Relaxed structures: La2Co2GeSi

In La2Co2GeSi, every Ge atom was replaced by Al, Sn or Pb. Each began in the structure of La2Co2GeSi, and the atoms and the lattice relaxed within its symmetry.

La2Co2GeSi (P4mm), spin-polarized, relaxed in N12 (VASP):
{"group": "P4mm", "cell": {"a": 4.058, "c": 7.016}, "sites": [["Co", "2c", 0, 0.5, 0.6941], ["Ge", "1a", 0, 0, 0.5178], ["La", "1a", 0, 0, 0.008], ["La", "1b", 0.5, 0.5, 0.3683], ["Si", "1b", 0.5, 0.5, 0.853]]}

La2Co2AlSi (P4mm), relaxed in PBEsol (our DFT code):
{"group": "P4mm", "cell": {"a": 4.051, "c": 7.233}, "sites": [["Al", "1a", 0, 0, 0.5224], ["Co", "2c", 0, 0.5, 0.6977], ["La", "1a", 0, 0, 0.9995], ["La", "1b", 0.5, 0.5, 0.3706], ["Si", "1b", 0.5, 0.5, 0.8474]]}

La2Co2AlSi (P4mm), relaxed in N12 (VASP):
{"group": "P4mm", "cell": {"a": 4.058, "c": 7.211}, "sites": [["Al", "1a", 0, 0, 0.5251], ["Co", "2c", 0, 0.5, 0.6973], ["La", "1a", 0, 0, 0.0041], ["La", "1b", 0.5, 0.5, 0.3649], ["Si", "1b", 0.5, 0.5, 0.8466]]}

La2Co2AlSi (P4mm), relaxed in r2SCAN+rVV10 (our DFT code):
{"group": "P4mm", "cell": {"a": 4.066, "c": 7.369}, "sites": [["Al", "1a", 0, 0, 0.526], ["Co", "2c", 0, 0.5, 0.6976], ["La", "1a", 0, 0, 0.9956], ["La", "1b", 0.5, 0.5, 0.3744], ["Si", "1b", 0.5, 0.5, 0.8442]]}

La2Co2SnSi (P4mm), spin-polarized, relaxed in PBEsol (our DFT code) (doubtful: it relaxed to a cell whose proportions differ from the given one's by over 8%):
{"group": "P4mm", "cell": {"a": 4.216, "c": 7.058}, "sites": [["Co", "2c", 0, 0.5, 0.7087], ["La", "1a", 0, 0, 0.9941], ["La", "1b", 0.5, 0.5, 0.3661], ["Si", "1b", 0.5, 0.5, 0.8536], ["Sn", "1a", 0, 0, 0.504]]}

La2Co2SnSi (P4mm), spin-polarized, relaxed in N12 (VASP):
{"group": "P4mm", "cell": {"a": 4.212, "c": 7.02}, "sites": [["Co", "2c", 0, 0.5, 0.7092], ["La", "1a", 0, 0, 0.0014], ["La", "1b", 0.5, 0.5, 0.3561], ["Si", "1b", 0.5, 0.5, 0.8524], ["Sn", "1a", 0, 0, 0.5069]]}

La2Co2SnSi (P4mm), spin-polarized, relaxed in r2SCAN+rVV10 (our DFT code):
{"group": "P4mm", "cell": {"a": 4.407, "c": 6.822}, "sites": [["Co", "2c", 0, 0.5, 0.7082], ["La", "1a", 0, 0, 0.9901], ["La", "1b", 0.5, 0.5, 0.3772], ["Si", "1b", 0.5, 0.5, 0.8552], ["Sn", "1a", 0, 0, 0.4963]]}

La2Co2PbSi (P4mm), spin-polarized, relaxed in PBEsol (our DFT code):
{"group": "P4mm", "cell": {"a": 4.269, "c": 7.042}, "sites": [["Co", "2c", 0, 0.5, 0.7133], ["La", "1a", 0, 0, 0.991], ["La", "1b", 0.5, 0.5, 0.3682], ["Pb", "1a", 0, 0, 0.495], ["Si", "1b", 0.5, 0.5, 0.8546]]}

La2Co2PbSi (P4mm), spin-polarized, relaxed in N12 (VASP):
{"group": "P4mm", "cell": {"a": 4.271, "c": 7.018}, "sites": [["Co", "2c", 0, 0.5, 0.7148], ["La", "1a", 0, 0, 0.9975], ["La", "1b", 0.5, 0.5, 0.3572], ["Pb", "1a", 0, 0, 0.4982], ["Si", "1b", 0.5, 0.5, 0.8528]]}

La2Co2PbSi (P4mm), spin-polarized, relaxed in r2SCAN+rVV10 (our DFT code):
{"group": "P4mm", "cell": {"a": 4.463, "c": 6.833}, "sites": [["Co", "2c", 0, 0.5, 0.7122], ["La", "1a", 0, 0, 0.9851], ["La", "1b", 0.5, 0.5, 0.3833], ["Pb", "1a", 0, 0, 0.4843], ["Si", "1b", 0.5, 0.5, 0.8581]]}

La2Co2PbSi (P4mm), spin-polarized, relaxed in HSE06 (our DFT code):
{"group": "P4mm", "cell": {"a": 4.558, "c": 6.91}, "sites": [["Co", "2c", 0, 0.5, 0.7065], ["La", "1a", 0, 0, 0.9827], ["La", "1b", 0.5, 0.5, 0.3928], ["Pb", "1a", 0, 0, 0.474], ["Si", "1b", 0.5, 0.5, 0.8729]]}

La2Co2PbSi (P4mm), held on the lattice of La2Co2GeSi, spin-polarized, relaxed in r2SCAN (our DFT code):
{"group": "P4mm", "cell": {"a": 4.142, "c": 7.141}, "sites": [["Co", "2c", 0, 0.5, 0.7161], ["La", "1a", 0, 0, 0.9968], ["La", "1b", 0.5, 0.5, 0.353], ["Pb", "1a", 0, 0, 0.498], ["Si", "1b", 0.5, 0.5, 0.8553]]}

La2Co2PbSi (P4mm), held on the lattice of La2Co2GeSi, spin-polarized, relaxed in PBEsol (our DFT code):
{"group": "P4mm", "cell": {"a": 4.057, "c": 7.089}, "sites": [["Co", "2c", 0, 0.5, 0.7171], ["La", "1a", 0, 0, 0.0036], ["La", "1b", 0.5, 0.5, 0.3397], ["Pb", "1a", 0, 0, 0.4953], ["Si", "1b", 0.5, 0.5, 0.8625]]}

La2Co2PbSi (P4mm), held on the lattice of La2Co2GeSi, spin-polarized, relaxed in N12 (VASP):
{"group": "P4mm", "cell": {"a": 4.058, "c": 7.016}, "sites": [["Co", "2c", 0, 0.5, 0.717], ["La", "1a", 0, 0, 0.0089], ["La", "1b", 0.5, 0.5, 0.3346], ["Pb", "1a", 0, 0, 0.496], ["Si", "1b", 0.5, 0.5, 0.8619]]}

La2Co2PbSi (P4mm), held on the lattice of La2Co2GeSi, spin-polarized, relaxed in r2SCAN+rVV10 (our DFT code):
{"group": "P4mm", "cell": {"a": 4.13, "c": 7.041}, "sites": [["Co", "2c", 0, 0.5, 0.7161], ["La", "1a", 0, 0, 0.9996], ["La", "1b", 0.5, 0.5, 0.3503], ["Pb", "1a", 0, 0, 0.4963], ["Si", "1b", 0.5, 0.5, 0.857]]}
